Relaxed structures: PtAs2

The amount of S in PtAs2 was varied, by putting it in place of one As atom in cells of 48, 24 and 12 atoms. In each cell the atoms and the lattice relaxed.

PtAs2 (Pa-3), relaxed in MS2 (GPAW):
{"group": "Pa-3", "cell": {"a": 5.973}, "sites": [["As", "8c", 0.1168, 0.6168, 0.8832], ["Pt", "4a", 0, 0, 0]]}

S substituting for As in PtAs2 (Pa-3), 3.12% S, relaxed in PBE (VASP):
{"group": "R3", "cell": {"a": 17.12, "c": 10.525}, "sites": [["As", "3a", 0, 0, 0.6141], ["As", "9b", 0.0054, 0.6275, 0.1278], ["As", "9b", 0.0058, 0.1277, 0.1277], ["As", "9b", 0.0393, 0.2117, 0.4611], ["As", "9b", 0.0447, 0.8387, 0.2052], ["As", "9b", 0.0447, 0.3388, 0.2059], ["As", "9b", 0.1277, 0.1223, 0.8719], ["As", "9b", 0.1608, 0.7059, 0.2058], ["As", "9b", 0.1669, 0.3341, 0.7163], ["As", "9b", 0.1673, 0.832, 0.9498], ["As", "9b", 0.1719, 0.461, 0.4613], ["Pt", "3a", 0, 0, 0.9997], ["Pt", "9b", 0.0004, 0.7496, 0.9999], ["Pt", "9b", 0.0008, 0.2509, 0.0004], ["Pt", "9b", 0.0832, 0.9168, 0.6654], ["Pt", "9b", 0.1652, 0.0827, 0.3341], ["Pt", "9b", 0.1667, 0.3334, 0.3335], ["S", "3a", 0, 0, 0.3882]]}

S substituting for As in PtAs2 (Pa-3), 6.25% S, relaxed in PBE (VASP):
{"group": "R3", "cell": {"a": 8.565, "c": 21.014}, "sites": [["As", "3a", 0, 0, 0.1912], ["As", "3a", 0, 0, 0.3088], ["As", "3a", 0, 0, 0.6936], ["As", "9b", 0.0109, 0.7563, 0.5642], ["As", "9b", 0.0117, 0.7568, 0.0635], ["As", "9b", 0.089, 0.4112, 0.6026], ["As", "9b", 0.0897, 0.4119, 0.1029], ["Pt", "3a", 0, 0, 0.5002], ["Pt", "3a", 0, 0, 0.9997], ["Pt", "9b", 0.1663, 0.8329, 0.8329], ["Pt", "9b", 0.167, 0.3344, 0.3339], ["S", "3a", 0, 0, 0.8069]]}

S substituting for As in PtAs2 (Pa-3), 12.5% S, relaxed in PBE (VASP):
{"group": "R3", "cell": {"a": 8.582, "c": 10.435}, "sites": [["As", "3a", 0, 0, 0.6136], ["As", "9b", 0.0125, 0.2549, 0.8729], ["As", "9b", 0.0891, 0.678, 0.7944], ["Pt", "3a", 0, 0, 0.0007], ["Pt", "9b", 0.167, 0.3346, 0.3334], ["S", "3a", 0, 0, 0.3834]]}

S substituting for As in PtAs2 (Pa-3), 12.5% S, relaxed in MS2 (GPAW):
{"group": "R3", "cell": {"a": 8.475, "c": 10.282}, "sites": [["As", "3a", 0, 0, 0.6145], ["As", "9b", 0.0124, 0.2548, 0.8731], ["As", "9b", 0.089, 0.678, 0.7942], ["Pt", "3a", 0, 0, 0.0008], ["Pt", "9b", 0.1674, 0.3355, 0.3332], ["S", "3a", 0, 0, 0.3833]]}
